Sr2Zn3 (Immm)

Sr2Zn3 was modelled from Ca2Zn3 (Immm) by replacing Ca by Sr.

Method
The geometry is from r2SCAN (our DFT code, 500 eV cutoff) under symmetry constraints. Values from PBEsol (our DFT code) follow a separate relaxation.

Computing times, on virtual CPUs of a shared AMD EPYC server
Method | k-points | One run
r2SCAN (our DFT code) | 10×10×10 | 1.9 min on 1 CPU
PBEsol (our DFT code) | 10×10×10 | 70 s on 1 CPU
mBEEF (VASP) | 10×10×10 | not given
r2SCAN+D4 (VASP) | 10×10×10 | not given
HSE06 (our DFT code) | 8×8×8 | 58 s on 8 CPUs
One run is the wall time to compute the 5-atom cell from scratch, at fixed geometry with those k-points, plus any analysis of its bands, orbitals and charges, which differs between methods.

The plasma energy is the unscreened one, from the bands' slopes on the Fermi surface, which was sampled on a fine grid of its own, and not on the k-mesh. It is not the plasmon's energy, which is shifted by transitions between bands. Among metals that have been measured, Drude fits to optical data mostly come within 10% of such values for simple and noble metals. They are up to about 40% lower for transition metals and their compounds, and lower still for strongly correlated ones. The mean over directions is a root mean square. The product ρλ of resistivity and mean free path follows from the Fermi surface alone, which was sampled on a fine grid of its own, and not on the k-mesh. It assumes one mean free path λ for all electrons, and gives neither ρ nor λ by itself. The smaller it is, the less resistivity a thin film's or wire's surfaces add. As a guide to real films it is rough: among metals that have been measured, fits to resistivity against thickness match it for some, and are larger for most, at times tenfold. The mean over directions is a harmonic one.

Structure
Orthorhombic, Immm (No. 71), with a = 4.453 Å, b = 5.926 Å, c = 9.990 Å
Sr 4i (0, 0, 0.315)
Zn 2b (1/2, 0, 0), 4g (0, 0.220, 0)

Stability
At 0 K, PBEsol finds an imaginary vibration in a supercell of 320 atoms, which may only come from too few k-points.

Properties
Property | Method and value
Formation energy (eV/atom) | r2SCAN gives −0.222, PBEsol gives −0.190
Volume per atom (Å³) | r2SCAN gives 26.37, PBEsol gives 25.19
Drude plasma energy (mean over directions), in eV | r2SCAN gives 3.89, PBEsol gives 3.85
Resistivity times mean free path, ρλ (mean over directions), in 10⁻¹⁶ Ω m² | r2SCAN gives 19.7, PBEsol gives 19.1

It has no band gap in r2SCAN, and the states at the Fermi level are mainly Zn p and Sr d. It has none in HSE06 either.